Cs2SnGeI6 (R3m)

Cs2SnGeI6 was built from CsGeI3 (R3m) by making a 2 + 2 superlattice of Ge and Sn (0001) planes.

How was it computed?
We optimised the atoms and lattice with plane-wave PBEsol in GPAW, keeping the symmetry. We then ran the hybrid HSE06@PBE (GPAW) on the result. For comparison we relaxed it with the machine-learned potential PET-OMat-S.

Computing times, on virtual CPUs of a shared Intel Xeon server
Method | k-points | One run
PBEsol (GPAW) | 3×3×3 | 6.8 min on 6 CPUs
LAK (VASP) | 3×3×3 | not given
HSE06@PBE (GPAW) | 2×2×2 | 8.3 min on 8 CPUs
PET-OMat-S | n/a | under 1 s on 1 CPU
One run is the wall time to compute the 20-atom cell from scratch, at fixed geometry with those k-points, plus any analysis of its bands, orbitals and charges, which differs between methods.

A machine-learned potential finds that this structure, once disturbed, distorts and gains at least 5 meV per atom. The relaxed crystal lies within 0.1 Å of the higher symmetry R-3m. In a test of crystals so near a higher symmetry, about one in twenty had stopped over 1 meV per atom short of its minimum. Spin-orbit coupling is left out of the properties listed below, though the crystal holds I. The formation energy's elemental references include the I2 molecule. A review of the runs doubts the band gap from HSE06@PBE (GPAW), as the k-mesh, or the interpolation on it, may be too coarse.

Where are the atoms?
data_Cs2SnGeI6
_symmetry_space_group_name_H-M 'R3m'
_symmetry_Int_Tables_number 160
_cell_length_a 8.461
_cell_length_b 8.461
_cell_length_c 41.56
_cell_angle_alpha 90
_cell_angle_beta 90
_cell_angle_gamma 120
loop_
_atom_site_label
_atom_site_fract_x
_atom_site_fract_y
_atom_site_fract_z
Sn1 0 0 0.6236
Sn2 0 0 0.8689
Ge1 0 0 0.119
Ge2 0 0 0.3733
I1 0.162 0.324 0.3331
I2 0.5007 0.0013 0.2472
I3 0.3223 0.1611 0.1611
I4 0.1668 0.3337 0.0804
Cs1 0 0 0.9997
Cs2 0 0 0.2468
Cs3 0 0 0.4939
Cs4 0 0 0.747

What does the calculation predict?
Band gap (eV): PBEsol gives 0.20, HSE06@PBE gives 0.56
Formation energy (eV/atom): PBEsol gives −1.093, PET-OMat-S gives −1.020
Volume per atom (Å³): PBEsol gives 42.94, PET-OMat-S gives 48.59

The PBEsol gap is so narrow that the bands may be crossed or inverted.

What has been measured?
The measured band gap is 1.5 eV (Chen et al., 2019), while HSE06@PBE gives 0.56 eV.

What is known of its stability?
At 0 K, PET-OMat-S finds a vibration that is very soft or unstable.